Zr2ScRu3 (Immm)

This crystal was built from Zr2TiRh3 (Immm) by replacing Ti by Sc, then replacing Rh by Ru.

How was it computed?
The geometry is from r2SCAN (VASP, 450 eV cutoff) under symmetry constraints. Values from PBEsol (VASP) and the machine-learned potential MACE-MPA-0 follow a separate relaxation.

Computing times, on virtual CPUs of a shared Intel Xeon server
Method | k-points | One run
r2SCAN (VASP) | 12×12×12 | not given
r2SCAN (GPAW) | 12×12×12 | 39 min on 8 CPUs
PBEsol (VASP) | 12×12×12 | not given
OFR2 (VASP) | 12×12×12 | not given
MACE-MPA-0 | n/a | under 1 s on 1 CPU
One run is the wall time to compute the 6-atom cell from scratch, at fixed geometry with those k-points, plus any analysis of its bands, orbitals and charges, which differs between methods.

A machine-learned potential finds that this structure, once disturbed, distorts and gains at least 243 meV per atom. The density of states is a broadened average over interpolated bands, and can be 20% or more from the value at the Fermi level itself.

Where are the atoms?
The crystal is orthorhombic, Immm (No. 71), with a = 3.223 Å, b = 4.523 Å, c = 14.306 Å. Its sites are Sc 2b (1/2, 0, 0); Zr 4i (0, 0, 0.3343); Ru 2d (0, 1/2, 0), 4i (0, 0, 0.1523).

What does the calculation predict?
Property | r2SCAN | PBEsol | MACE-MPA-0
Formation energy (eV/atom) | −0.468 | −0.386 | −0.446
Volume per atom (Å³) | 17.38 | 16.93 | 17.59
Density of states at E_F (states/eV per atom) | 0.63 | 0.68 | n/a

It has no band gap in r2SCAN.

What is known of its stability?
At 0 K, MACE-MPA-0 finds it unstable, with imaginary vibration at the zone centre (down to 43i cm⁻¹).